Tetragonal KErMnO4 from first principles

The starting structure is that of KLaTiO4 (P4/nmm), with La replaced by Er, and Ti replaced by Mn.

Method
VASP relaxed the atoms and the lattice in PBE+U, with PBE PAW potentials (O, K_sv, Mn_pv, Er_3), a 520 eV cutoff, Gaussian smearing of 0.05 eV, U = 3.9 eV on Mn d and 6×6×2 k-points along the computed cell's own vectors. r2SCAN was run once at that geometry, with no U, from the same starting spins. The spins are collinear and spin–orbit coupling is left out, so no moment has an orbital part. An atom's moment is the part within a sphere round it, so the atoms' moments needn't add up to the cell's. In a test, such moments on V to Ni lay typically 0.2 to 0.4 μB from measured ordered moments. In a test, a search of spin orders like the one below ended with antiparallel spins for three in four known antiferromagnets, and with parallel ones for seven in eight ferromagnets.

Computing times, on virtual CPUs of a shared Intel Xeon server
Method | k-points | Work | Runs | Total CPU time
PBE+U (VASP) | 6×6×2 | 1 cell of 14 atoms, relaxed | 7 | 4 h
r2SCAN (VASP) | 6×6×2 | 1 cell of 14 atoms, fixed geometry | 1 | 20 min
A total includes any relaxation, mostly from another method's geometry, and further runs for band edges, spin states, other properties or references, whose cells and meshes can differ.

The 4f electrons of Er are frozen in the core, as in Er³⁺, so no computed moment includes theirs. By Hund's rules the free ion has 9 μB, from spin and orbit together, and a crystal's field can lower that. In a metal, r2SCAN tends to overstate moments. The PBE+U formation energy is against the pure elements, each relaxed by the same method but with no U on Mn. It includes the fitted corrections of Wang et al. (2021) that the Materials Project uses: −0.687 eV for each O and −1.668 eV for each Mn. In a test on known compounds, such values lay typically 0.05 eV per atom from measured enthalpies, and over 0.18 in one case of ten. It doesn't show whether the crystal is stable against other compounds.

Structure
The crystal is tetragonal (P4/nmm). Its 14-atom cell in fractional coordinates:
a, b, c = 3.784, 3.784, 12.775 Å; α, β, γ = 90°, 90°, 90°
O 0 0 0.2105
O 0.5 0.5 0.2105
O 0.5 0.5 0.7895
O 0 0 0.7895
O 0 0.5 0.6238
O 0.5 0 0.3762
O 0 0.5 0.9341
O 0.5 0 0.0659
K 0 0.5 0.4031
K 0.5 0 0.5969
Mn 0.5 0 0.238
Mn 0 0.5 0.762
Er 0 0.5 0.1034
Er 0.5 0 0.8966

Spin moments in μB, without the 4f electrons of Er, in the same order of atoms:
PBE+U: −0.05 −0.05 −0.05 −0.05 0.03 0.03 −0.03 −0.03 0.00 0.00 3.02 3.02 0.01 0.01
r2SCAN: 0.00 0.00 0.00 0.00 0.16 0.16 −0.02 −0.02 0.00 0.00 2.74 2.74 0.01 0.01

Results
Net spin moment of the 14-atom cell, without the 4f electrons of Er: PBE+U gives 6.00 μB, r2SCAN gives 6.00 μB
Formation energy: PBE+U gives −2.611 eV/atom
Volume: PBE+U gives 13.07 Å³ per atom

In PBE+U the state given has parallel spins, and no gap or one of under 0.1 eV. Its spins started with sizes of 5 μB on Mn. The crystal was first relaxed from a start with parallel spins, and two other patterns of signs were then tried at that geometry. The first state is the one given. The nearest other had antiparallel spins that cancel, and lay within 1 meV per atom of Mn of it, above or below. So small a difference leaves the true order open. The relaxation kept the symmetry of the atoms and their starting spins. Any distortions of under 0.02 Å were then averaged out.